Relaxed structures: SrSnHf2O6

One point defect at a time was put into SrSnHf2O6: O vacancy (next to 2 Hf); O vacancy (next to 2 Hf and 1 Sn). The perfect cell has 30 atoms. Its lattice was held, and the atoms relaxed.

SrSnHf2O6 (R3), relaxed in HSE06:
{"group": "R3", "cell": {"a": 5.515, "c": 18.24}, "sites": [["Hf", "3a", 0, 0, 0.338], ["Hf", "3a", 0, 0, 0.6652], ["O", "9b", 0.0084, 0.6494, 0.9346], ["O", "9b", 0.0391, 0.3376, 0.3916], ["Sn", "3a", 0, 0, 0.887], ["Sr", "3a", 0, 0, 0.1309]]}

SrSnHf2O6 (R3), relaxed in r2SCAN:
{"group": "R3", "cell": {"a": 5.512, "c": 18.016}, "sites": [["Hf", "3a", 0, 0, 0.3391], ["Hf", "3a", 0, 0, 0.6645], ["O", "9b", 0.0095, 0.6467, 0.9332], ["O", "9b", 0.0384, 0.3386, 0.3923], ["Sn", "3a", 0, 0, 0.8856], ["Sr", "3a", 0, 0, 0.1346]]}

SrSnHf2O6 (R3), relaxed in r2SCAN+D3(BJ)-ATM:
{"group": "R3", "cell": {"a": 5.506, "c": 17.829}, "sites": [["Hf", "3a", 0, 0, 0.3359], ["Hf", "3a", 0, 0, 0.6603], ["O", "9b", 0.0057, 0.3718, 0.9404], ["O", "9b", 0.0311, 0.6878, 0.4009], ["Sn", "3a", 0, 0, 0.1155], ["Sr", "3a", 0, 0, 0.8642]]}

A neutral O vacancy (next to 2 Hf) in SrSnHf2O6 (R3), 30-atom cell, relaxed in HSE06:
29
Lattice="2.7574 1.592 6.0801 -5.5147 -3.1839 6.0801 8.2721 -4.7759 0" pbc="T T T"
Hf 2.76 -1.577 0.054
O 6.273 -4.746 1.156
O 0.91 -1.671 1.227
O 3.969 -2.657 1.424
Sn 8.248 -4.734 2.09
Sr 0.14 -3.394 3.572
Sr 5.21 -3.181 3.671
O 2.103 -3.182 4.947
O 1.659 -6.121 5.033
O -3.457 -3.222 4.993
O -1 -1.33 4.961
O 4.478 -4.942 5.063
O 4.507 -1.434 5.107
O 1.657 -0.11 5.078
Hf -2.729 -1.628 5.974
Hf 2.728 -1.574 5.999
Hf 2.761 -4.742 6.124
Hf -0.007 -6.263 6.154
Hf -0.007 -0.128 6.253
O 3.755 -6.305 7.242
O -1.941 -3.165 7.193
O 0.972 -4.854 7.288
O 3.423 -3.123 7.287
O 1.009 -1.552 7.316
O 6.609 -5.334 7.481
Sn 5.765 -3.216 7.55
Sn -0.104 -3.203 8.204
Sr 5.527 -6.189 9.745
O 1.665 -3.496 11.029

A neutral O vacancy (next to 2 Hf) in SrSnHf2O6 (R3), 30-atom cell, relaxed in PBEsol:
29
Lattice="2.7621 1.5947 5.7863 -5.5242 -3.1894 5.7863 8.2863 -4.7841 0" pbc="T T T"
Hf 2.749 -1.573 0.116
O 6.219 -4.757 1.119
O 0.902 -1.706 1.226
O 3.991 -2.652 1.418
Sn 8.249 -4.742 2.082
Sr 0.113 -3.363 3.34
Sr 5.374 -3.198 3.475
O -0.99 -1.355 4.637
O 1.663 -6.116 4.732
O 2.089 -3.212 4.662
O 1.658 -0.131 4.722
O 4.482 -4.952 4.768
O 4.532 -1.42 4.804
Hf -2.731 -1.635 5.641
Hf 2.732 -1.593 5.646
Hf -0.007 -6.265 5.815
Hf 2.765 -4.759 5.851
Hf 0.012 -0.129 5.939
O 3.806 -6.284 6.96
O 1.004 -4.956 7.04
O -2.063 -3.14 6.982
O 3.386 -3.115 6.975
O 1.051 -1.504 7.012
O 6.645 -5.331 7.124
Sn 5.771 -3.213 7.183
Sn -0.106 -3.207 7.92
Sr 5.503 -6.218 9.198
O 1.64 -3.465 10.452
O -0.681 -1.653 10.468

A neutral O vacancy (next to 2 Hf) in SrSnHf2O6 (R3), 30-atom cell, relaxed in r2SCAN:
29
Lattice="2.7558 1.5911 6.0054 -5.5116 -3.1821 6.0054 8.2674 -4.7732 0" pbc="T T T"
Hf 2.751 -1.573 0.077
O 6.263 -4.743 1.164
O 0.904 -1.678 1.237
O 3.966 -2.659 1.426
Sn 8.24 -4.726 2.094
Sr 0.116 -3.363 3.493
Sr 5.28 -3.179 3.603
O 2.085 -3.187 4.876
O -0.99 -1.341 4.88
O 1.659 -6.126 4.955
O 4.476 -4.937 4.98
O 4.512 -1.436 5.04
O 1.661 -0.11 4.992
Hf -2.727 -1.627 5.882
Hf 2.726 -1.581 5.904
Hf 2.757 -4.745 6.045
Hf -0.011 -6.264 6.061
Hf -0.002 -0.119 6.173
O -1.97 -3.153 7.149
O 3.766 -6.292 7.17
O 0.976 -4.876 7.225
O 3.413 -3.123 7.206
O 1.02 -1.538 7.247
O 6.612 -5.321 7.388
Sn 5.752 -3.21 7.479
Sn -0.097 -3.201 8.133
Sr 5.508 -6.206 9.576
O 1.655 -3.481 10.886
O -0.7 -1.634 10.923

A neutral O vacancy (next to 2 Hf) in SrSnHf2O6 (R3), 30-atom cell, relaxed in r2SCAN+D3(BJ)-ATM:
29
Lattice="2.753 1.5894 5.9428 -5.5059 -3.1789 5.9428 8.2589 -4.7683 0" pbc="T T T"
Hf 2.743 -1.57 0.087
O 6.253 -4.739 1.162
O 0.896 -1.677 1.239
O 3.962 -2.656 1.427
Sn 8.231 -4.718 2.095
Sr 0.109 -3.36 3.442
Sr 5.319 -3.173 3.564
O 2.075 -3.188 4.816
O -0.988 -1.339 4.808
O 1.654 -6.118 4.891
O 4.469 -4.931 4.911
O 1.661 -0.112 4.919
O 4.511 -1.435 4.98
Hf -2.725 -1.624 5.808
Hf 2.72 -1.582 5.83
Hf -0.013 -6.262 5.992
Hf 2.753 -4.743 5.984
Hf 0 -0.116 6.106
O 3.771 -6.281 7.106
O -1.98 -3.143 7.093
O 3.406 -3.118 7.139
O 0.981 -4.885 7.172
O 1.022 -1.529 7.178
O 6.607 -5.311 7.309
Sn 5.746 -3.203 7.416
Sn -0.098 -3.198 8.068
Sr 5.494 -6.204 9.461
O 1.647 -3.476 10.765
O -0.7 -1.636 10.797

A neutral O vacancy (next to 2 Hf and 1 Sn) in SrSnHf2O6 (R3), 30-atom cell, relaxed in HSE06:
29
Lattice="2.7574 1.592 6.0801 -5.5147 -3.1839 6.0801 8.2721 -4.7759 0" pbc="T T T"
O 6.288 -4.71 1.211
O 3.766 -3.107 1.179
O 0.968 -1.768 1.185
Sn 8.379 -4.644 1.937
Sr -0.051 -3.008 3.594
Sr 5.552 -3.3 3.676
O 1.722 -6.186 4.96
O -3.427 -3.208 5.002
O 2.016 -3.172 4.956
O 4.516 -1.424 4.99
O 4.453 -5.013 5.082
O 7.524 -3.228 5.058
O -1.001 -1.402 5.095
O 1.717 -0.138 5.084
Hf 2.671 -4.727 5.989
Hf -2.715 -1.633 6.018
Hf 2.775 -1.575 5.997
Hf 5.523 -0.027 6.1
Hf 8.285 -4.755 6.183
O 0.967 -4.91 7.246
O 3.54 -3.188 7.218
O 6.428 -4.927 7.334
O -1.996 -3.158 7.315
O 1.024 -1.533 7.305
Sn 5.465 -3.188 8.128
Sn 0.007 -3.222 8.154
Sr -2.716 -1.622 9.829
O 1.732 -3.32 11.096
Hf 2.736 -4.781 12.056

A neutral O vacancy (next to 2 Hf and 1 Sn) in SrSnHf2O6 (R3), 30-atom cell, relaxed in PBEsol:
29
Lattice="2.7621 1.5947 5.7863 -5.5242 -3.1894 5.7863 8.2863 -4.7841 0" pbc="T T T"
Hf 2.773 -1.615 0.067
O 6.262 -4.706 1.199
O 3.832 -3.049 1.194
O 0.982 -1.813 1.178
Sn 8.388 -4.654 1.913
Sr -0.042 -3.026 3.348
Sr 5.538 -3.298 3.4
O 2.039 -3.197 4.656
O 4.542 -1.41 4.689
O 4.451 -5.014 4.8
O 7.533 -3.244 4.754
O -0.989 -1.41 4.817
O 1.709 -0.134 4.779
Hf 2.677 -4.741 5.744
Hf -2.723 -1.639 5.696
Hf 2.781 -1.576 5.655
Hf 8.297 -4.768 5.911
O 3.476 -3.168 6.949
O 0.996 -5 6.979
O 1.065 -1.493 7.011
O 6.464 -4.992 7.059
O -2.104 -3.144 7.062
Sn 0.014 -3.229 7.849
Sn 5.465 -3.201 7.813
Sr -2.699 -1.615 9.277
O 4.489 -4.565 10.42
O 1.721 -3.313 10.496
O -0.633 -1.634 10.465
Hf 2.738 -4.787 11.418

A neutral O vacancy (next to 2 Hf and 1 Sn) in SrSnHf2O6 (R3), 30-atom cell, relaxed in r2SCAN:
29
Lattice="2.7558 1.5911 6.0054 -5.5116 -3.1821 6.0054 8.2674 -4.7732 0" pbc="T T T"
Hf 2.764 -1.616 0.036
O 6.275 -4.704 1.216
O 3.78 -3.092 1.194
O 0.967 -1.775 1.192
Sn 8.374 -4.636 1.932
Sr -0.049 -3.015 3.5
Sr 5.54 -3.293 3.564
O -3.422 -3.212 4.925
O 2.013 -3.176 4.886
O 4.523 -1.426 4.921
O 4.452 -4.998 5.011
O 7.507 -3.23 4.985
O -0.992 -1.408 5.025
O 1.717 -0.129 5.01
Hf 2.672 -4.729 5.93
Hf -2.716 -1.63 5.93
Hf 2.773 -1.574 5.905
Hf 8.279 -4.754 6.114
O 0.969 -4.929 7.186
O 3.52 -3.176 7.16
O 1.032 -1.523 7.234
O 6.429 -4.94 7.273
O -2.018 -3.149 7.26
Sn 0.01 -3.221 8.08
Sn 5.461 -3.187 8.055
Sr -2.702 -1.622 9.648
O 4.482 -4.592 10.888
O 1.732 -3.306 10.953
Hf 2.733 -4.78 11.888

A neutral O vacancy (next to 2 Hf and 1 Sn) in SrSnHf2O6 (R3), 30-atom cell, relaxed in r2SCAN+D3(BJ)-ATM:
29
Lattice="2.753 1.5894 5.9428 -5.5059 -3.1789 5.9428 8.2589 -4.7683 0" pbc="T T T"
Hf 2.762 -1.613 0.043
O 6.267 -4.698 1.212
O 3.784 -3.08 1.195
O 0.967 -1.776 1.189
Sn 8.367 -4.627 1.923
Sr -0.046 -3.014 3.45
Sr 5.531 -3.288 3.505
O 2.011 -3.177 4.827
O 4.447 -4.989 4.95
O -3.415 -3.211 4.858
O 7.496 -3.228 4.923
O 4.521 -1.424 4.859
O 1.714 -0.128 4.947
O -0.99 -1.408 4.965
Hf 2.77 -1.573 5.835
Hf 2.671 -4.727 5.877
Hf -2.716 -1.629 5.862
Hf 8.269 -4.751 6.054
O 0.972 -4.937 7.128
O 3.509 -3.17 7.102
O 6.425 -4.942 7.212
O -2.031 -3.143 7.202
O 1.035 -1.517 7.171
Sn 0.011 -3.219 8.016
Sn 5.455 -3.184 7.99
Sr -2.698 -1.62 9.528
O 4.478 -4.583 10.759
O 1.73 -3.299 10.827
Hf 2.73 -4.775 11.754
